V12Co3Pd (Fm-3)

This crystal was derived from V3Co (Pm-3n) by replacing 25% of the Co by Pd in an ordered pattern.

Method
The geometry is from r2SCAN (VASP, 500 eV cutoff) under symmetry constraints. Values from PBEsol (Quantum ESPRESSO) and the machine-learned potential MACE-MPA-0 follow a separate relaxation.

Computing times, on virtual CPUs of a shared Intel Xeon server
Method | k-points | One run
r2SCAN (VASP) | 7×7×7 | not given
PBEsol (Quantum ESPRESSO) | 7×7×7 | 4 min on 8 CPUs
mBEEF (VASP) | 7×7×7 | not given
MACE-MPA-0 | n/a | under 1 s on 1 CPU
One run is the wall time to compute the 16-atom cell from scratch, at fixed geometry with those k-points, plus any analysis of its bands, orbitals and charges, which differs between methods.

The properties listed below are for a state with no moment on Co. The density of states is a broadened average over interpolated bands, and can be 20% or more from the value at the Fermi level itself.

Properties
Property | r2SCAN | PBEsol | MACE-MPA-0
Formation energy (eV/atom) | −0.158 | −0.201 | −0.168
Volume per atom (Å³) | 12.67 | 12.41 | 12.70
Bulk modulus (GPa) | n/a | n/a | 160
Density of states within 0.4 eV of E_F (states/eV per atom) | 1.05 | 1.11 | n/a

It has no band gap in r2SCAN, and the states at the Fermi level are mainly V d and Co d.

Stability
At 0 K, MACE-MPA-0 finds no imaginary vibration at the zone centre.

Structure
data_V12Co3Pd
_symmetry_space_group_name_H-M 'Fm-3'
_symmetry_Int_Tables_number 202
_cell_length_a 9.326
_cell_length_b 9.326
_cell_length_c 9.326
_cell_angle_alpha 90
_cell_angle_beta 90
_cell_angle_gamma 90
loop_
_atom_site_label
_atom_site_fract_x
_atom_site_fract_y
_atom_site_fract_z
V1 0 0.2553 0.1263
Pd1 0 0 0
Co1 0 0 0.5
Co2 0.25 0.25 0.25